Relaxed structures: WNi6Ga

In WNi6Ga, a fraction x of the W atoms was replaced by Ta. Every composition used one cell of 16 atoms with 2 of these sites, and the atoms and the lattice relaxed.

WNi6Ga (P4/mmm), relaxed in r2SCAN (VASP):
{"group": "P4/mmm", "cell": {"a": 3.572, "c": 7.12}, "sites": [["Ga", "1b", 0, 0, 0.5], ["Ni", "1c", 0.5, 0.5, 0], ["Ni", "1d", 0.5, 0.5, 0.5], ["Ni", "4i", 0, 0.5, 0.2489], ["W", "1a", 0, 0, 0]]}

WNi6Ga (P4/mmm), relaxed in PBEsol (VASP):
{"group": "P4/mmm", "cell": {"a": 3.561, "c": 7.104}, "sites": [["Ga", "1b", 0, 0, 0.5], ["Ni", "1c", 0.5, 0.5, 0], ["Ni", "1d", 0.5, 0.5, 0.5], ["Ni", "4i", 0, 0.5, 0.2485], ["W", "1a", 0, 0, 0]]}

TaWNi12Ga2 (I4/mmm), relaxed in PBEsol (VASP):
{"group": "I4/mmm", "cell": {"a": 5.053, "c": 14.208}, "sites": [["Ga", "4e", 0, 0, 0.2483], ["Ni", "4c", 0, 0.5, 0], ["Ni", "4d", 0, 0.5, 0.25], ["Ni", "16m", 0.2474, 0.2474, 0.3747], ["Ta", "2a", 0, 0, 0], ["W", "2b", 0, 0, 0.5]]}

TaNi6Ga (P4/mmm), relaxed in r2SCAN (VASP):
{"group": "P4/mmm", "cell": {"a": 3.602, "c": 7.106}, "sites": [["Ga", "1b", 0, 0, 0.5], ["Ni", "1c", 0.5, 0.5, 0], ["Ni", "1d", 0.5, 0.5, 0.5], ["Ni", "4i", 0, 0.5, 0.2537], ["Ta", "1a", 0, 0, 0]]}

TaNi6Ga (P4/mmm), relaxed in PBEsol (VASP):
{"group": "P4/mmm", "cell": {"a": 3.588, "c": 7.096}, "sites": [["Ga", "1b", 0, 0, 0.5], ["Ni", "1c", 0.5, 0.5, 0], ["Ni", "1d", 0.5, 0.5, 0.5], ["Ni", "4i", 0, 0.5, 0.2531], ["Ta", "1a", 0, 0, 0]]}
